Relaxed structures: Hf3N4

In Hf3N4, one Hf atom in 12 (4-fold site) was replaced by Al, In or Bi. All runs used one cell of 28 atoms, in which the atoms and the lattice relaxed.

Hf3N4 (I41/amd), relaxed in PBEsol (VASP):
{"group": "I4_1/amd", "origin": 2, "cell": {"a": 6.355, "c": 8.978}, "sites": [["Hf", "4a", 0, 0.25, 0.875], ["Hf", "8d", 0, 0, 0.5], ["N", "16h", 0, 0.0159, 0.2577]]}

Al substituting for Hf (4-fold site) in Hf3N4 (I41/amd), 1 in 12, spin-polarized, relaxed in PBEsol (VASP):
{"group": "P-4m2", "cell": {"a": 6.315, "c": 8.944}, "sites": [["Al", "1d", 0, 0, 0.5], ["Hf", "1b", 0.5, 0.5, 0], ["Hf", "2g", 0, 0.5, 0.7479], ["Hf", "4j", 0, 0.2479, 0.1289], ["Hf", "4k", 0.2463, 0.5, 0.3775], ["N", "4j", 0, 0.2358, 0.8837], ["N", "4j", 0, 0.2567, 0.3725], ["N", "4k", 0.234, 0.5, 0.1341], ["N", "4k", 0.2681, 0.5, 0.6174]]}

In substituting for Hf (4-fold site) in Hf3N4 (I41/amd), 1 in 12, spin-polarized, relaxed in PBEsol (VASP):
{"group": "P-4m2", "cell": {"a": 6.367, "c": 9.015}, "sites": [["Hf", "1b", 0.5, 0.5, 0], ["Hf", "2g", 0, 0.5, 0.7485], ["Hf", "4j", 0, 0.2501, 0.1255], ["Hf", "4k", 0.2482, 0.5, 0.3744], ["In", "1d", 0, 0, 0.5], ["N", "4j", 0, 0.2339, 0.8817], ["N", "4j", 0, 0.2739, 0.3613], ["N", "4k", 0.2347, 0.5, 0.1313], ["N", "4k", 0.2649, 0.5, 0.616]]}

Bi substituting for Hf (4-fold site) in Hf3N4 (I41/amd), 1 in 12, spin-polarized, relaxed in PBEsol (VASP):
{"group": "P-4m2", "cell": {"a": 6.4, "c": 9.026}, "sites": [["Bi", "1d", 0, 0, 0.5], ["Hf", "1b", 0.5, 0.5, 0], ["Hf", "2g", 0, 0.5, 0.7499], ["Hf", "4j", 0, 0.252, 0.1216], ["Hf", "4k", 0.2529, 0.5, 0.372], ["N", "4j", 0, 0.2319, 0.8804], ["N", "4j", 0, 0.281, 0.3593], ["N", "4k", 0.2346, 0.5, 0.1299], ["N", "4k", 0.2634, 0.5, 0.6158]]}
